Relaxed structures: WO3

One point defect at a time was put into WO3: O vacancy; W vacancy. The perfect cell has 32 atoms. Its lattice was held, and the atoms relaxed.

A neutral O vacancy in WO3 (Pm-3m), 32-atom cell, relaxed in LDA (VASP):
{"group": "P4/mmm", "cell": {"a": 7.582, "c": 7.582}, "sites": [["O", "1b", 0, 0, 0.5], ["O", "1c", 0.5, 0.5, 0], ["O", "1d", 0.5, 0.5, 0.5], ["O", "2e", 0, 0.5, 0.5], ["O", "2f", 0, 0.5, 0], ["O", "8s", 0, 0.245, 0.2387], ["O", "8t", 0.2488, 0.5, 0.25], ["W", "2g", 0, 0, 0.2628], ["W", "2h", 0.5, 0.5, 0.2501], ["W", "4i", 0, 0.5, 0.2481]]}

A neutral W vacancy in WO3 (Pm-3m), 32-atom cell, spin-polarized, relaxed in LDA (VASP):
{"group": "Pm-3m", "cell": {"a": 7.582}, "sites": [["O", "6e", 0, 0, 0.2519], ["O", "6f", 0.25, 0.5, 0.5], ["O", "12h", 0, 0.251, 0.5], ["W", "1b", 0.5, 0.5, 0.5], ["W", "3c", 0, 0.5, 0.5], ["W", "3d", 0, 0, 0.5]]}
